Relaxed structures: Sr5SSe4

One point defect at a time was put into Sr5SSe4: Se vacancy (site 1 of 2); Se vacancy (site 2 of 2); Sr vacancy (next to 4 S and 2 Se). The perfect cell has 30 atoms. Its lattice was held, and the atoms relaxed.

Sr5SSe4 (I4/mmm), relaxed in r2SCAN:
{"group": "I4/mmm", "cell": {"a": 4.406, "c": 31.132}, "sites": [["S", "2b", 0, 0, 0.5], ["Se", "4e", 0, 0, 0.0992], ["Se", "4e", 0, 0, 0.3007], ["Sr", "2a", 0, 0, 0], ["Sr", "4e", 0, 0, 0.1998], ["Sr", "4e", 0, 0, 0.4023]]}

A neutral Se vacancy (site 1 of 2) in Sr5SSe4 (I4/mmm), 30-atom cell, spin-polarized, relaxed in r2SCAN:
29
Lattice="4.4062 4.4062 0 4.4062 -8.8124 0 -2.2031 -2.2031 -15.5661" pbc="T T T"
Sr 2.203 -6.609 -15.564
S -0.001 -4.405 -15.562
S 4.407 -4.407 -15.562
Sr 2.203 -2.203 -15.564
S 0 0 -15.559
Sr 2.203 2.203 -15.522
Se 2.198 -6.604 -12.479
Sr -0.019 -4.387 -12.527
Sr 4.425 -4.425 -12.527
Se 2.208 -2.208 -12.479
Sr 0 0 -12.53
Se 4.41 -4.41 -9.37
Se 0 0 -9.374
Se 4.403 0.003 -9.37
Sr 2.203 2.203 -9.376
Sr 2.202 -6.609 -9.35
Sr 2.204 -2.204 -9.35
Se 2.203 -6.61 -6.205
Sr 4.407 -4.407 -6.222
Se 2.203 -2.203 -6.205
Sr 0 0 -6.217
Sr 4.405 0.001 -6.222
Se 2.203 2.203 -6.219
Se 4.406 -4.406 -3.087
Se 0 0 -3.067
Se 4.406 0 -3.087
Sr 2.201 -2.201 -3.039
Sr 6.611 -2.205 -3.039
Sr 2.203 2.203 -3.04

A neutral Se vacancy (site 1 of 2) in Sr5SSe4 (I4/mmm), 30-atom cell, spin-polarized, relaxed in PBEsol:
29
Lattice="4.352 4.352 0 4.352 -8.7039 0 -2.176 -2.176 -15.3736" pbc="T T T"
S 4.357 -4.357 -15.363
S -0.005 -4.347 -15.363
S 0 0 -15.357
Sr 2.176 2.176 -15.348
Sr 4.36 -4.36 -12.374
Sr -0.008 -4.344 -12.374
Sr 0 0 -12.377
Se 2.176 -6.528 -12.322
Se 2.176 -2.176 -12.322
Se 4.358 -4.358 -9.262
Se 0 0 -9.269
Se 4.346 0.006 -9.262
Sr 2.175 -6.527 -9.228
Sr 2.177 -2.177 -9.228
Sr 2.176 2.176 -9.236
Se 2.177 -6.529 -6.129
Sr 4.352 -4.352 -6.144
Se 2.175 -2.175 -6.129
Sr 0 0 -6.139
Sr 4.352 0 -6.144
Se 2.176 2.176 -6.141
Se 4.352 -4.352 -3.051
Se 4.352 0 -3.051
Sr 2.175 -2.175 -3.003
Sr 6.529 -2.177 -3.003
Se 0 0 -3.031
Sr 2.176 2.176 -3.004
Sr 4.352 -4.352 -0.003
Sr 4.352 0 -0.003

A neutral Se vacancy (site 2 of 2) in Sr5SSe4 (I4/mmm), 30-atom cell, spin-polarized, relaxed in r2SCAN:
29
Lattice="4.4062 4.4062 0 4.4062 -8.8124 0 -2.2031 -2.2031 -15.5661" pbc="T T T"
Se 2.203 -6.609 -12.479
Sr 0 -4.406 -12.524
Sr 4.407 -4.407 -12.524
Se 2.203 -2.203 -12.479
Sr 0 0 -12.524
Se 2.203 2.203 -12.471
Se 4.408 -4.408 -9.361
Se 0 0 -9.358
Se 4.405 0.002 -9.361
Sr 2.203 -6.609 -9.343
Sr 2.204 -2.204 -9.343
Sr 2.203 2.203 -9.332
Se 2.198 -6.604 -6.203
Sr 4.427 -4.427 -6.221
Se 2.209 -2.209 -6.203
Sr 0 0 -6.222
Sr 4.385 0.021 -6.221
Se 4.409 -4.409 -3.091
Se 0 0 -3.093
Se 4.404 0.003 -3.091
Sr 2.204 -2.204 -3.045
Sr 6.609 -2.203 -3.045
Sr 2.203 2.203 -3.047
Sr 4.406 -4.406 -0.001
S 2.203 -2.203 -0.001
S 6.61 -2.203 -0.001
Sr 0 0 0.001
Sr 4.406 0 -0.001
S 2.203 2.203 -0.007

A neutral Se vacancy (site 2 of 2) in Sr5SSe4 (I4/mmm), 30-atom cell, spin-polarized, relaxed in PBEsol:
29
Lattice="4.352 4.352 0 4.352 -8.7039 0 -2.176 -2.176 -15.3736" pbc="T T T"
Sr 2.173 -6.525 -15.372
Sr -2.176 -2.176 -15.371
Sr 2.179 -2.179 -15.372
Sr 0.001 -4.353 -12.375
Sr 4.351 -4.351 -12.375
Sr 0 0 -12.374
Se 2.177 -6.529 -12.32
Se 2.175 -2.175 -12.32
Se 2.176 2.176 -12.316
Sr 2.175 -6.527 -9.235
Se 4.358 -4.358 -9.235
Sr 2.177 -2.177 -9.235
Se 0 0 -9.229
Se 4.346 0.006 -9.235
Sr 2.176 2.176 -9.25
Se 2.179 -6.531 -6.125
Sr 4.354 -4.354 -6.145
Se 2.173 -2.173 -6.125
Sr 0 0 -6.146
Sr 4.35 0.002 -6.145
Se 4.359 -4.359 -3.064
Se 0 0 -3.071
Se 4.345 0.007 -3.064
Sr 2.177 -2.177 -2.997
Sr 6.526 -2.175 -2.997
Sr 2.176 2.176 -2.971
S 2.175 -2.175 -0.003
S 6.529 -2.177 -0.003
S 2.176 2.176 -0.006

A neutral Sr vacancy (next to 4 S and 2 Se) in Sr5SSe4 (I4/mmm), 30-atom cell, spin-polarized, relaxed in r2SCAN:
{"group": "Fmmm", "cell": {"a": 6.231, "b": 18.694, "c": 31.132}, "sites": [["S", "4b", 0, 0, 0.5], ["S", "8h", 0, 0.1756, 0], ["Se", "8i", 0, 0, 0.1003], ["Se", "8i", 0, 0, 0.3003], ["Se", "16m", 0, 0.1665, 0.4004], ["Se", "16m", 0, 0.1667, 0.1992], ["Sr", "8h", 0, 0.1658, 0.5], ["Sr", "8i", 0, 0, 0.1995], ["Sr", "8i", 0, 0, 0.4023], ["Sr", "16m", 0, 0.1649, 0.0954], ["Sr", "16m", 0, 0.167, 0.3006]]}

A neutral Sr vacancy (next to 4 S and 2 Se) in Sr5SSe4 (I4/mmm), 30-atom cell, spin-polarized, relaxed in PBEsol:
{"group": "Fmmm", "cell": {"a": 6.155, "b": 18.464, "c": 30.747}, "sites": [["S", "4b", 0, 0, 0.5], ["S", "8h", 0, 0.1772, 0], ["Se", "8i", 0, 0, 0.1007], ["Se", "8i", 0, 0, 0.3006], ["Se", "16m", 0, 0.1666, 0.4001], ["Se", "16m", 0, 0.1667, 0.1991], ["Sr", "8h", 0, 0.1637, 0.5], ["Sr", "8i", 0, 0, 0.1996], ["Sr", "8i", 0, 0, 0.4038], ["Sr", "16m", 0, 0.1651, 0.0953], ["Sr", "16m", 0, 0.1669, 0.3005]]}
